Relaxed structures: HfMo2

One point defect at a time was put into HfMo2: Mo vacancy; Hf vacancy; Mo-on-Hf antisite. The perfect cell has 24 atoms. Its lattice was held, and the atoms relaxed.

A neutral Hf vacancy in HfMo2 (Fd-3m), 24-atom cell, relaxed in PBEsol (VASP):
{"group": "P-43m", "cell": {"a": 7.493}, "sites": [["Hf", "3c", 0, 0.5, 0.5], ["Hf", "4e", 0.2493, 0.2493, 0.2493], ["Mo", "4e", 0.3748, 0.3748, 0.6252], ["Mo", "12i", 0.1248, 0.1248, 0.6259]]}

A neutral Mo-on-Hf antisite in HfMo2 (Fd-3m), 24-atom cell, relaxed in PBEsol (VASP):
{"group": "P-43m", "cell": {"a": 7.493}, "sites": [["Hf", "3c", 0, 0.5, 0.5], ["Hf", "4e", 0.2493, 0.2493, 0.2493], ["Mo", "1a", 0, 0, 0], ["Mo", "4e", 0.3741, 0.3741, 0.6259], ["Mo", "12i", 0.1238, 0.1238, 0.6268]]}
